Relaxed structures: Rb2Sn2O3

One point defect at a time was put into Rb2Sn2O3: O vacancy; Rb vacancy (site 2 of 2); Sn vacancy. The perfect cell has 28 atoms. Its lattice was held, and the atoms relaxed.

A neutral O vacancy in Rb2Sn2O3 (R-3m), 28-atom cell, relaxed in PBE (Quantum ESPRESSO):
{"group": "C2/m", "cell": {"a": 12.493, "b": 12.464, "c": 8.824, "beta": 90.19}, "sites": [["O", "2a", 0, 0, 0], ["O", "4f", 0.25, 0.25, 0.5], ["O", "8j", 0.1225, 0.3746, 0.2419], ["O", "8j", 0.1257, 0.1249, 0.248], ["Rb", "4g", 0, 0.243, 0], ["Rb", "4h", 0, 0.2593, 0.5], ["Rb", "4i", 0.2418, 0.5, 0.4993], ["Rb", "4i", 0.2429, 0, 0.9995], ["Sn", "4i", 0.0124, 0.5, 0.2066], ["Sn", "4i", 0.0156, 0, 0.2374], ["Sn", "8j", 0.2344, 0.2507, 0.2641]]}

A neutral Rb vacancy (site 2 of 2) in Rb2Sn2O3 (R-3m), 28-atom cell, spin-polarized, relaxed in PBE (Quantum ESPRESSO):
{"group": "R-3m", "cell": {"a": 12.464, "c": 15.318}, "sites": [["O", "18g", 0, 0.2492, 0.5], ["O", "18h", 0.0863, 0.1727, 0.1783], ["Rb", "3b", 0, 0, 0.5], ["Rb", "9d", 0, 0.5, 0.5], ["Rb", "9e", 0, 0.5, 0], ["Sn", "6c", 0, 0, 0.2348], ["Sn", "18h", 0.0039, 0.502, 0.768]]}

A neutral Sn vacancy in Rb2Sn2O3 (R-3m), 28-atom cell, spin-polarized, relaxed in PBE (Quantum ESPRESSO):
27
Lattice="-6.2322 3.5982 -5.1061 -6.2322 -3.5982 5.1061 0 7.1963 5.1061" pbc="T T T"
Rb -6.243 3.598 -4.63
Rb -8.979 1.987 -2.475
Rb -3.493 2.005 -2.453
Rb -6.245 6.772 -2.464
Rb -6.282 0.138 -0.096
Rb -9.209 5.329 -0.072
Rb -3.223 5.308 -0.128
Sn -9.19 1.881 1.503
Sn -3.304 1.871 1.529
Sn -6.225 6.967 1.529
O -10.736 1.037 2.337
O -6.199 8.762 2.286
O -1.775 0.987 2.354
O -3.036 3.754 2.371
O -7.729 0.751 2.472
O -7.97 6.34 2.499
O -9.106 3.568 2.736
O -4.762 1.145 2.844
Rb -6.239 3.593 2.805
O -4.845 6.115 2.865
Sn -6.211 -0.12 3.536
Sn -9.46 5.411 3.545
Sn -3.036 5.45 3.526
Sn -6.244 3.593 6.662
O -5.801 5.423 7.487
O -4.903 2.333 7.576
O -8.027 3.091 7.556
